V2CrTe6 (C2/m)

The starting structure is a calculated one, made by putting other elements into a structure from the Materials Project or the Crystallography Open Database and relaxing it with the learned potential PET-OMat.

We optimised the atoms and lattice with plane-wave r2SCAN+rVV10 in VASP, keeping the symmetry.

Computing times, on virtual CPUs of a shared Intel Xeon server
Method | k-points | One run
r2SCAN+rVV10 (VASP) | 9×9×4 | not given
MS-B86bl (VASP) | 9×9×4 | not given
HSE06 (VASP) | 5×5×2 | not given
PBEsol+DMFT (w2dynamics) | 10×10×4 | 16 min on 16 CPUs
One run is the wall time to compute the 9-atom cell from scratch, at fixed geometry with those k-points, plus any analysis of its bands, orbitals and charges, which differs between methods. DMFT's k-points and times are for primitive cells, which can have fewer atoms, and one run covers its bands and all the iterations of its loop.

r2SCAN+rVV10 tends to overstate a metal's moments. The density of states is a broadened average over interpolated bands, and can be 20% or more from the value at the Fermi level itself. The spins were started parallel, and another order may lie lower.

data_V2CrTe6
_symmetry_space_group_name_H-M 'C2/m'
_symmetry_Int_Tables_number 12
_cell_length_a 14.363
_cell_length_b 3.717
_cell_length_c 9.144
_cell_angle_alpha 90
_cell_angle_beta 105.54
_cell_angle_gamma 90
loop_
_atom_site_label
_atom_site_fract_x
_atom_site_fract_y
_atom_site_fract_z
V1 0.6548 0 0.3135
Cr1 0 0 0
Te1 0.0173 0 0.3049
Te2 0.2989 0 0.3713
Te3 0.6405 0 0.0186

Property | r2SCAN+rVV10
Formation energy (eV/atom) | −0.403
Spin moment per atom (μB) | 0.57
Volume per atom (Å³) | 26.13
Density of states at E_F (states/eV per atom) | 0.52

It has no band gap in r2SCAN+rVV10, and the states at the Fermi level are mainly V d and Te p. Dynamical mean-field theory (PBEsol+DMFT in w2dynamics; U = 4.5 eV and J = 0.7 eV on Cr d; U = 4.9 eV and J = 0.64 eV on V d; a static U of 2 eV on Te p) describes the paramagnet at 600 K. Such results depend on U and J, and some true Mott insulators stay metals. The paramagnet is a metal whose carriers scatter off the localised d electrons of Cr, so no mass enhancement is given. It has unscreened d moments of up to 3.1 μB.